V5S6 (P-31c)

This crystal was built from Cr5S6 (P-31c) by replacing Cr by Mn, then replacing Mn by V.

PBEsol: plane-wave DFT (GPAW), gave the structure
PET-OMat-S: machine-learned potential, relaxed for itself
r2SCAN: meta-GGA DFT (VASP), relaxed for itself

Computing times, on virtual CPUs of a shared Intel Xeon server
Method | k-points | One run
PBEsol (GPAW) | 7×7×3 | 4.5 min on 8 CPUs
r2SCAN (VASP) | 7×7×3 | not given
HSE06 (VASP) | 4×4×2 | not given
PET-OMat-S | n/a | under 1 s on 1 CPU
PBEsol+DMFT (w2dynamics) | 8×8×4 | not given
One run is the wall time to compute the 22-atom cell from scratch, at fixed geometry with those k-points, plus any analysis of its bands, orbitals and charges, which differs between methods. DMFT's k-points and times are for primitive cells, which can have fewer atoms, and one run covers its bands and all the iterations of its loop.

A machine-learned potential finds that this structure, once disturbed, distorts and gains at least 35 meV per atom. The formation energy's elemental references include the S8 molecule. The density of states is a broadened average over interpolated bands, and can be 20% or more from the value at the Fermi level itself.

{"space_group": "P-31c (No. 163)", "abc_angstrom": [5.419, 5.419, 11.937], "angles": [90, 90, 120], "sites": [["S", "12i", 0.3421, 0.0103, 0.1273], ["V", "2a", 0, 0, 0.25], ["V", "2b", 0, 0, 0], ["V", "2c", 0.3333, 0.6667, 0.25], ["V", "4f", 0.6667, 0.3333, 0.0001]]}

At 0 K, PET-OMat-S finds it unstable, with imaginary vibration at the zone centre (down to 75i cm⁻¹).

Property | PBEsol | PET-OMat-S | r2SCAN
Formation energy (eV/atom) | −1.072 | −0.918 | n/a
Volume per atom (Å³) | 13.80 | 14.91 | 14.30
Density of states within 0.4 eV of E_F (states/eV per atom) | 0.66 | n/a | 0.71

It has no band gap in PBEsol, and the states at the Fermi level are mainly V d. Dynamical mean-field theory (PBEsol+DMFT in w2dynamics; U = 4.9 eV and J = 0.64 eV on V d; a static U of 3 eV on S p) describes the paramagnet at 600 K. Such results depend on U and J, and some true Mott insulators stay metals. The paramagnet is a Fermi liquid. It has a mass enhancement of 1.6 and no large unscreened d moment.